Relaxed structures: Na2Pt

Biaxial strain was applied to Na2Pt in the (10-10) plane. Positive strain is tensile. The atoms and the rest of the lattice relaxed, so that the only stress is the imposed one.

Na2Pt (P63/mmc), +0.5% biaxial strain in the (10-10) plane, relaxed in PBE (VASP):
{"group": "Cmcm", "cell": {"a": 4.964, "b": 8.52, "c": 6.165}, "sites": [["Na", "4a", 0, 0, 0], ["Na", "4c", 0, 0.334, 0.25], ["Pt", "4c", 0, 0.3316, 0.75]]}

Na2Pt (P63/mmc), +1% biaxial strain in the (10-10) plane, relaxed in PBE (VASP):
{"group": "Cmcm", "cell": {"a": 4.989, "b": 8.486, "c": 6.196}, "sites": [["Na", "4a", 0, 0, 0], ["Na", "4c", 0, 0.3346, 0.25], ["Pt", "4c", 0, 0.3299, 0.75]]}

Na2Pt (P63/mmc), +1.5% biaxial strain in the (10-10) plane, relaxed in PBE (VASP):
{"group": "Cmcm", "cell": {"a": 5.014, "b": 8.455, "c": 6.226}, "sites": [["Na", "4a", 0, 0, 0], ["Na", "4c", 0, 0.3351, 0.25], ["Pt", "4c", 0, 0.3283, 0.75]]}

Na2Pt (P63/mmc), +1.5% biaxial strain in the (10-10) plane, other dimensions held, relaxed in PBE (VASP):
{"group": "Cmcm", "cell": {"a": 5.014, "b": 8.556, "c": 6.226}, "sites": [["Na", "4a", 0, 0, 0], ["Na", "4c", 0, 0.3346, 0.25], ["Pt", "4c", 0, 0.3301, 0.75]]}
